Relaxed structures: CdSe

Hydrostatic pressure was applied to CdSe. The atoms and the lattice relaxed at each pressure.

CdSe (F-43m), relaxed in LDA+SOC (VASP):
{"group": "F-43m", "cell": {"a": 6.027}, "sites": [["Cd", "4a", 0, 0, 0], ["Se", "4d", 0.25, 0.25, 0.75]]}

CdSe (F-43m), at 1 GPa, relaxed in PBEsol (Quantum ESPRESSO):
{"group": "F-43m", "cell": {"a": 6.045}, "sites": [["Cd", "4a", 0, 0, 0], ["Se", "4d", 0.25, 0.25, 0.75]]}

CdSe (F-43m), at 1 GPa, relaxed in LDA+SOC (VASP):
{"group": "F-43m", "cell": {"a": 5.994}, "sites": [["Cd", "4a", 0, 0, 0], ["Se", "4d", 0.25, 0.25, 0.75]]}

CdSe (F-43m), at 1 GPa, relaxed in LDA (CP2K):
{"group": "F-43m", "cell": {"a": 6.005}, "sites": [["Cd", "4a", 0, 0, 0], ["Se", "4d", 0.25, 0.25, 0.75]]}

CdSe (F-43m), at 2 GPa, relaxed in PBEsol (Quantum ESPRESSO):
{"group": "F-43m", "cell": {"a": 6.011}, "sites": [["Cd", "4a", 0, 0, 0], ["Se", "4d", 0.25, 0.25, 0.75]]}

CdSe (F-43m), at 2 GPa, relaxed in LDA+SOC (VASP):
{"group": "F-43m", "cell": {"a": 5.963}, "sites": [["Cd", "4a", 0, 0, 0], ["Se", "4d", 0.25, 0.25, 0.75]]}

CdSe (F-43m), at 2 GPa, relaxed in LDA (CP2K):
{"group": "F-43m", "cell": {"a": 5.973}, "sites": [["Cd", "4a", 0, 0, 0], ["Se", "4d", 0.25, 0.25, 0.75]]}

CdSe (F-43m), at 3 GPa, relaxed in LDA+SOC (VASP):
{"group": "F-43m", "cell": {"a": 5.935}, "sites": [["Cd", "4a", 0, 0, 0], ["Se", "4d", 0.25, 0.25, 0.75]]}

CdSe (F-43m), at 3 GPa, relaxed in LDA (CP2K):
{"group": "F-43m", "cell": {"a": 5.944}, "sites": [["Cd", "4a", 0, 0, 0], ["Se", "4d", 0.25, 0.25, 0.75]]}

CdSe (F-43m), at 4 GPa, relaxed in PBEsol (Quantum ESPRESSO):
{"group": "F-43m", "cell": {"a": 5.95}, "sites": [["Cd", "4a", 0, 0, 0], ["Se", "4d", 0.25, 0.25, 0.75]]}

CdSe (F-43m), at 4 GPa, relaxed in LDA+SOC (VASP):
{"group": "F-43m", "cell": {"a": 5.908}, "sites": [["Cd", "4a", 0, 0, 0], ["Se", "4d", 0.25, 0.25, 0.75]]}

CdSe (F-43m), at 4 GPa, relaxed in LDA (CP2K):
{"group": "F-43m", "cell": {"a": 5.917}, "sites": [["Cd", "4a", 0, 0, 0], ["Se", "4d", 0.25, 0.25, 0.75]]}
